Relaxed structures: AlAsO4

In AlAsO4, every Al atom was replaced by Ga or In. Each began in the structure of AlAsO4, and the atoms and the lattice relaxed within its symmetry.

AlAsO4 (I-4), relaxed in HSE06 (VASP):
{"group": "I-4", "cell": {"a": 5.152, "c": 7.601}, "sites": [["Al", "2a", 0, 0, 0], ["As", "2d", 0, 0.5, 0.75], ["O", "8g", 0.1168, 0.2579, 0.8739]]}

AlAsO4 (I-4), relaxed in PBEsol (Quantum ESPRESSO):
{"group": "I-4", "cell": {"a": 5.094, "c": 7.553}, "sites": [["Al", "2a", 0, 0, 0], ["As", "2d", 0, 0.5, 0.75], ["O", "8g", 0.1372, 0.2574, 0.8752]]}

GaAsO4 (I-4), relaxed in HSE06 (VASP):
{"group": "I-4", "cell": {"a": 5.156, "c": 7.62}, "sites": [["As", "2d", 0, 0.5, 0.75], ["Ga", "2a", 0, 0, 0], ["O", "8g", 0.139, 0.2657, 0.8718]]}

GaAsO4 (I-4), relaxed in PBEsol (Quantum ESPRESSO):
{"group": "I-4", "cell": {"a": 5.088, "c": 7.505}, "sites": [["As", "2d", 0, 0.5, 0.75], ["Ga", "2a", 0, 0, 0], ["O", "8g", 0.16, 0.2655, 0.8733]]}

InAsO4 (I-4), relaxed in PBEsol (Quantum ESPRESSO) (doubtful: two programs disagree under PBEsol):
{"group": "I-4", "cell": {"a": 5.496, "c": 7.409}, "sites": [["As", "2d", 0, 0.5, 0.75], ["In", "2a", 0, 0, 0], ["O", "8g", 0.1595, 0.2891, 0.8738]]}

GaAsO4 (I-4), held on the lattice of AlAsO4, relaxed in HSE06 (VASP):
{"group": "I-4", "cell": {"a": 5.161, "c": 7.604}, "sites": [["As", "2d", 0, 0.5, 0.75], ["Ga", "2a", 0, 0, 0], ["O", "8g", 0.139, 0.2658, 0.8719]]}

GaAsO4 (I-4), held on the lattice of AlAsO4, relaxed in PBEsol (Quantum ESPRESSO):
{"group": "I-4", "cell": {"a": 5.094, "c": 7.551}, "sites": [["As", "2d", 0, 0.5, 0.75], ["Ga", "2a", 0, 0, 0], ["O", "8g", 0.1582, 0.2651, 0.873]]}

GaAsO4 (I-4), held on the lattice of AlAsO4, relaxed in r2SCAN (VASP):
{"group": "I-4", "cell": {"a": 5.093, "c": 7.57}, "sites": [["As", "2d", 0, 0.5, 0.75], ["Ga", "2a", 0, 0, 0], ["O", "8g", 0.1514, 0.2666, 0.8722]]}
